Relaxed structures: Ni3CuAl6

The amount of Ga in Ni3CuAl6 was varied, by putting it in place of one Al atom (site 1 of 6) in cells of 40 and 10 atoms. In each cell the atoms and the lattice relaxed.

Ni3CuAl6 (P3m1), relaxed in LDA (GPAW):
{"group": "P3m1", "cell": {"a": 3.989, "c": 9.678}, "sites": [["Al", "1a", 0, 0, 0.3303], ["Al", "1a", 0, 0, 0.8205], ["Al", "1b", "1/3", "2/3", 0.5026], ["Al", "1b", "1/3", "2/3", 0.9838], ["Al", "1c", "2/3", "1/3", 0.1802], ["Al", "1c", "2/3", "1/3", 0.6762], ["Cu", "1a", 0, 0, 0.0747], ["Ni", "1a", 0, 0, 0.5747], ["Ni", "1c", "2/3", "1/3", 0.4275], ["Ni", "1c", "2/3", "1/3", 0.9295]]}

Ni3CuAl6 (P3m1), relaxed in r2SCAN+rVV10 (our DFT code):
{"group": "P3m1", "cell": {"a": 4.021, "c": 9.761}, "sites": [["Al", "1a", 0, 0, 0.3304], ["Al", "1a", 0, 0, 0.8208], ["Al", "1b", "1/3", "2/3", 0.5026], ["Al", "1b", "1/3", "2/3", 0.9836], ["Al", "1c", "2/3", "1/3", 0.1801], ["Al", "1c", "2/3", "1/3", 0.6762], ["Cu", "1a", 0, 0, 0.0748], ["Ni", "1a", 0, 0, 0.5748], ["Ni", "1c", "2/3", "1/3", 0.4274], ["Ni", "1c", "2/3", "1/3", 0.9294]]}

Ga substituting for Al (site 1 of 6) in Ni3CuAl6 (P3m1), 4.17% Ga, relaxed in r2SCAN (our DFT code):
{"group": "P3m1", "cell": {"a": 8.061, "c": 9.775}, "sites": [["Al", "1a", 0, 0, 0.5029], ["Al", "1b", "1/3", "2/3", 0.3314], ["Al", "1b", "1/3", "2/3", 0.8211], ["Al", "1c", "2/3", "1/3", 0.1801], ["Al", "1c", "2/3", "1/3", 0.6752], ["Al", "3d", 0.1669, 0.3338, 0.6758], ["Al", "3d", 0.1672, 0.3345, 0.1808], ["Al", "3d", 0.3331, 0.1665, 0.3308], ["Al", "3d", 0.3342, 0.1671, 0.8202], ["Al", "3d", 0.5, 0, 0.9834], ["Al", "3d", 0.5, 0, 0.5025], ["Cu", "1b", "1/3", "2/3", 0.0752], ["Cu", "3d", 0.3331, 0.1665, 0.0751], ["Ga", "1a", 0, 0, 0.9809], ["Ni", "1b", "1/3", "2/3", 0.5753], ["Ni", "1c", "2/3", "1/3", 0.4268], ["Ni", "1c", "2/3", "1/3", 0.9293], ["Ni", "3d", 0.1667, 0.3333, 0.4274], ["Ni", "3d", 0.167, 0.3339, 0.9295], ["Ni", "3d", 0.3333, 0.1666, 0.575]]}

Ga substituting for Al (site 1 of 6) in Ni3CuAl6 (P3m1), 4.17% Ga, relaxed in PBEsol (our DFT code):
{"group": "P3m1", "cell": {"a": 8.052, "c": 9.769}, "sites": [["Al", "1a", 0, 0, 0.5029], ["Al", "1b", "1/3", "2/3", 0.3308], ["Al", "1b", "1/3", "2/3", 0.8208], ["Al", "1c", "2/3", "1/3", 0.1802], ["Al", "1c", "2/3", "1/3", 0.6757], ["Al", "3d", 0.1669, 0.3338, 0.6762], ["Al", "3d", 0.1671, 0.3343, 0.1809], ["Al", "3d", 0.3332, 0.1666, 0.3302], ["Al", "3d", 0.3341, 0.167, 0.82], ["Al", "3d", 0.5, 0, 0.5025], ["Al", "3d", 0.5, 0, 0.9839], ["Cu", "1b", "1/3", "2/3", 0.0748], ["Cu", "3d", 0.3329, 0.1664, 0.0747], ["Ga", "1a", 0, 0, 0.9812], ["Ni", "1b", "1/3", "2/3", 0.5749], ["Ni", "1c", "2/3", "1/3", 0.4273], ["Ni", "1c", "2/3", "1/3", 0.9294], ["Ni", "3d", 0.1667, 0.3333, 0.4279], ["Ni", "3d", 0.1669, 0.3339, 0.9297], ["Ni", "3d", 0.3333, 0.1666, 0.5746]]}

Ga substituting for Al (site 1 of 6) in Ni3CuAl6 (P3m1), 4.17% Ga, relaxed in r2SCAN+rVV10 (our DFT code):
{"group": "P3m1", "cell": {"a": 8.044, "c": 9.759}, "sites": [["Al", "1a", 0, 0, 0.5029], ["Al", "1b", "1/3", "2/3", 0.3312], ["Al", "1b", "1/3", "2/3", 0.8211], ["Al", "1c", "2/3", "1/3", 0.1801], ["Al", "1c", "2/3", "1/3", 0.6753], ["Al", "3d", 0.1669, 0.3338, 0.6759], ["Al", "3d", 0.1672, 0.3344, 0.1808], ["Al", "3d", 0.3331, 0.1665, 0.3306], ["Al", "3d", 0.3341, 0.167, 0.8202], ["Al", "3d", 0.5, 0, 0.9836], ["Al", "3d", 0.5, 0, 0.5025], ["Cu", "1b", "1/3", "2/3", 0.0751], ["Cu", "3d", 0.333, 0.1665, 0.075], ["Ga", "1a", 0, 0, 0.9813], ["Ni", "1b", "1/3", "2/3", 0.5753], ["Ni", "1c", "2/3", "1/3", 0.4269], ["Ni", "1c", "2/3", "1/3", 0.9293], ["Ni", "3d", 0.1667, 0.3333, 0.4275], ["Ni", "3d", 0.1669, 0.3338, 0.9295], ["Ni", "3d", 0.3333, 0.1666, 0.5749]]}

Ga substituting for Al (site 1 of 6) in Ni3CuAl6 (P3m1), 4.17% Ga, relaxed in HSE06 (our DFT code):
{"group": "P3m1", "cell": {"a": 8.07, "c": 9.791}, "sites": [["Al", "1a", 0, 0, 0.5034], ["Al", "1b", "1/3", "2/3", 0.3325], ["Al", "1b", "1/3", "2/3", 0.8203], ["Al", "1c", "2/3", "1/3", 0.1809], ["Al", "1c", "2/3", "1/3", 0.6752], ["Al", "3d", 0.1669, 0.3338, 0.6757], ["Al", "3d", 0.1672, 0.3345, 0.1814], ["Al", "3d", 0.333, 0.1665, 0.332], ["Al", "3d", 0.3339, 0.167, 0.8196], ["Al", "3d", 0.5, 0, 0.5029], ["Al", "3d", 0.5, 0, 0.9809], ["Cu", "1b", "1/3", "2/3", 0.0747], ["Cu", "3d", 0.3334, 0.1667, 0.0747], ["Ga", "1a", 0, 0, 0.9795], ["Ni", "1b", "1/3", "2/3", 0.5751], ["Ni", "1c", "2/3", "1/3", 0.4277], ["Ni", "1c", "2/3", "1/3", 0.9299], ["Ni", "3d", 0.1667, 0.3333, 0.4282], ["Ni", "3d", 0.1673, 0.3346, 0.9299], ["Ni", "3d", 0.3333, 0.1666, 0.5749]]}

Ga substituting for Al (site 1 of 6) in Ni3CuAl6 (P3m1), 16.7% Ga, relaxed in r2SCAN (our DFT code):
10
Lattice="2.0135 -3.4874 0 -4.0269 0 0 0 0 -9.8021" pbc="T T T"
Ga -2.013 -1.162 -9.623
Ni 0 -2.325 -9.097
Al 0 0 -8.038
Al 0 -2.325 -6.618
Ni 0 0 -5.637
Al -2.013 -1.162 -4.928
Ni 0 -2.325 -4.191
Al 0 0 -3.247
Al 0 -2.325 -1.779
Cu 0 0 -0.752

Ga substituting for Al (site 1 of 6) in Ni3CuAl6 (P3m1), 16.7% Ga, relaxed in PBEsol (our DFT code):
10
Lattice="2.0107 -3.4827 0 -4.0215 0 0 0 0 -9.7937" pbc="T T T"
Ga -2.011 -1.161 -9.62
Ni 0 -2.322 -9.094
Al 0 0 -8.03
Al 0 -2.322 -6.617
Ni 0 0 -5.628
Al -2.011 -1.161 -4.923
Ni 0 -2.322 -4.192
Al 0 0 -3.239
Al 0 -2.322 -1.778
Cu 0 0 -0.745

Ga substituting for Al (site 1 of 6) in Ni3CuAl6 (P3m1), 16.7% Ga, relaxed in LDA (GPAW):
10
Lattice="1.9937 -3.4532 0 -3.9875 0 0 0 0 -9.7027" pbc="T T T"
Ga -1.994 -1.151 -9.528
Ni 0 -2.302 -9.007
Al 0 0 -7.954
Al 0 -2.302 -6.553
Ni 0 0 -5.578
Al -1.994 -1.151 -4.877
Ni 0 -2.302 -4.15
Al 0 0 -3.212
Al 0 -2.302 -1.761
Cu 0 0 -0.744

Ga substituting for Al (site 1 of 6) in Ni3CuAl6 (P3m1), 16.7% Ga, relaxed in r2SCAN+rVV10 (our DFT code):
10
Lattice="2.0087 -3.4792 0 -4.0174 0 0 0 0 -9.7849" pbc="T T T"
Ga -2.009 -1.16 -9.61
Ni 0 -2.319 -9.082
Al 0 0 -8.024
Al 0 -2.319 -6.608
Ni 0 0 -5.626
Al -2.009 -1.16 -4.919
Ni 0 -2.319 -4.184
Al 0 0 -3.239
Al 0 -2.319 -1.775
Cu 0 0 -0.749

Ga substituting for Al (site 1 of 6) in Ni3CuAl6 (P3m1), 16.7% Ga, relaxed in HSE06 (our DFT code):
10
Lattice="2.0168 -3.4933 0 -4.0337 0 0 0 0 -9.8175" pbc="T T T"
Ga -2.017 -1.164 -9.619
Ni 0 -2.329 -9.113
Al 0 0 -8.045
Al 0 -2.329 -6.628
Ni 0 0 -5.644
Al -2.017 -1.164 -4.941
Ni 0 -2.329 -4.206
Al 0 0 -3.264
Al 0 -2.329 -1.787
Cu 0 0 -0.75
